Ta6Ni3Pt (Amm2)

This crystal was derived from Ta3Ni2 (I4/mmm) by replacing 25% of the Ni by Pt in an ordered pattern.

How was it computed?
The geometry is from r2SCAN (our DFT code, 500 eV cutoff) under symmetry constraints. Values from PBEsol (our DFT code) and the machine-learned potential PET-OMat-S follow a separate relaxation.

Computing times, on virtual CPUs of a shared AMD EPYC server
Method | k-points | One run
r2SCAN (our DFT code) | 8×7×8 | 3.3 min on 1 CPU
PBEsol (our DFT code) | 8×7×8 | 2 min on 1 CPU
OFR2 (VASP) | 8×7×8 | not given
r2SCAN (our DFT code, second run) | 8×7×8 | 97 s on 1 CPU
PET-OMat-S | n/a | under 1 s on 1 CPU
One run is the wall time to compute the 10-atom cell from scratch, at fixed geometry with those k-points, plus any analysis of its bands, orbitals and charges, which differs between methods.

The properties listed below are for a state with no moment on Ni. The density of states is a broadened average over interpolated bands, and can be 20% or more from the value at the Fermi level itself. The k-mesh alone can make changes of about 3% in the density of states, so its trend here is hardly resolved.

What does the calculation predict?
Formation energy (eV/atom): r2SCAN gives −0.251, PBEsol gives −0.253, PET-OMat-S gives −0.253
Volume per atom (Å³): r2SCAN gives 15.58, PBEsol gives 15.31, PET-OMat-S gives 15.83
Bulk modulus (GPa): PBEsol gives 227, PET-OMat-S gives 197
Density of states within 0.4 eV of E_F (states/eV per atom): r2SCAN gives 0.75, PBEsol gives 0.80

It has no band gap in r2SCAN.

What is known of its stability?
At 0 K, r2SCAN finds no imaginary vibration at the zone centre.

Where are the atoms?
The crystal is orthorhombic, Amm2 (No. 38), with a = 4.528 Å, b = 4.527 Å, c = 15.198 Å. Its sites are Pt 2a (0, 0, 0.7940); Ni 2b (1/2, 0, 0.2961), 2b (1/2, 0, 0.7009), 2a (0, 0, 0.2012); Ta 2a (0, 0, 0.0029), 2b (1/2, 0, 0.5004), 2a (0, 0, 0.6158), 2b (1/2, 0, 0.1182), 2b (1/2, 0, 0.8850), 2a (0, 0, 0.3854).